Fe3CoPt8 (P2/m)

Fe3CoPt8 was derived from Fe3CoNi8 (P2/m; itself made from Ni3Fe by substitution) by replacing Ni by Pt.

VASP relaxed the cell in LDA, with PBE PAW potentials (Fe, Co, Pt), a 450 eV cutoff, Gaussian smearing of 0.1 eV. That geometry also served for r2SCAN (our DFT code). A copy was also relaxed with the machine-learned potential PET-OMat-S.

Computing times, on virtual CPUs of a shared Intel Xeon (Granite Rapids) server
Method | k-points | One run
LDA (VASP) | 7×9×4 | not given
r2SCAN (our DFT code) | 7×9×4 | 2.6 min on 6 CPUs
PET-OMat-S | n/a | under 1 s on 1 CPU
One run is the wall time to compute the 12-atom cell from scratch, at fixed geometry with those k-points, plus any analysis of its bands, orbitals and charges, which differs between methods.

Bulk Fe3CoPt8 was computed with parallel spins. At its relaxed geometry under LDA, one antiparallel start ends about 45 meV per magnetic atom lower, so the moment, gap and stability given are not the ground state's.

The crystal is monoclinic (P2/m). Its primitive cell in extended XYZ format, in Å:
12
Lattice="-1.689 5.0997 0 0 0 3.7898 8.5087 -0.0511 0" pbc="T T T"
Fe 4.213 4.227 0
Fe -0.845 2.55 0
Fe 2.606 0.821 0
Co 4.254 -0.026 1.895
Pt 6.755 0.764 1.895
Pt 5.974 3.334 1.895
Pt 0 0 0
Pt 0.064 4.285 1.895
Pt 0.845 1.715 1.895
Pt 1.762 3.466 0
Pt 3.41 2.524 1.895
Pt 5.057 1.582 0

Formation energy (eV/atom): LDA gives −0.125, PET-OMat-S gives −0.210
Spin moment per atom (μB): LDA gives 1.09, r2SCAN gives 1.28
Volume per atom (Å³): LDA gives 13.68, PET-OMat-S gives 14.51
Bulk modulus (GPa): PET-OMat-S gives 187

It has no band gap in LDA, and the states at the Fermi level are mainly Pt d and Fe d. The force field EAM disagrees on the bulk modulus, giving 258 GPa.

At 0 K, PET-OMat-S finds no imaginary vibration in a supercell of 48 atoms.